Relaxed structures: Ge5SiP6

Biaxial strain was applied to a sheet of Ge5SiP6 in its plane. Positive strain is tensile. Only the atoms relaxed in the strained cells.

A sheet of Ge5SiP6, relaxed in PBEsol (GPAW):
12
Lattice="3.5954 0 0 -1.7977 10.5319 0 0 0 17.8626" pbc="T T F"
P 1.798 2.409 6.492
P 0 5.718 7.227
P 1.798 9.676 7.261
Ge 0 3.411 7.612
Ge 1.798 0.524 7.892
Ge 1.798 6.08 8.704
Ge 1.798 8.458 9.289
Ge 0 3.437 10.07
Si 1.798 0.548 10.305
P 1.798 4.81 10.71
P 0 8.871 10.754
P 0 1.482 11.369

A sheet of Ge5SiP6, +1.2% biaxial strain in its plane, relaxed in PBEsol (GPAW):
12
Lattice="3.6384 0 0 -1.8192 10.66 0 0 0 17.8626" pbc="T T F"
P 1.819 2.452 6.519
P 0 5.771 7.251
P 1.819 9.821 7.258
Ge 0 3.456 7.627
Ge 1.819 0.533 7.885
Ge 1.819 6.15 8.716
Ge 1.819 8.565 9.275
Ge 0 3.476 10.079
Si 1.819 0.551 10.292
P 1.819 4.844 10.713
P 0 8.993 10.728
P 0 1.488 11.342

A sheet of Ge5SiP6, +2.4% biaxial strain in its plane, relaxed in PBEsol (GPAW):
12
Lattice="3.6816 0 0 -1.8408 10.7864 0 0 0 17.8626" pbc="T T F"
P 1.841 2.494 6.542
P 0 5.825 7.276
P 1.841 9.962 7.256
Ge 0 3.501 7.638
Ge 1.841 0.543 7.877
Ge 1.841 6.217 8.731
Ge 1.841 8.672 9.264
Ge 0 3.512 10.085
Si 1.841 0.555 10.279
P 1.841 4.873 10.716
P 0 9.116 10.705
P 0 1.494 11.317

A sheet of Ge5SiP6, +4.8% biaxial strain in its plane, relaxed in PBEsol (GPAW):
12
Lattice="3.7679 0 0 -1.8839 11.0392 0 0 0 17.8626" pbc="T T F"
P 1.884 2.578 6.589
P 0 5.93 7.318
P 1.884 10.251 7.253
Ge 0 3.59 7.659
Ge 1.884 0.568 7.866
Ge 1.884 6.348 8.753
Ge 1.884 8.89 9.24
Ge 0 3.581 10.099
Si 1.884 0.559 10.258
P 1.884 4.933 10.719
P 0 9.358 10.662
P 0 1.506 11.269
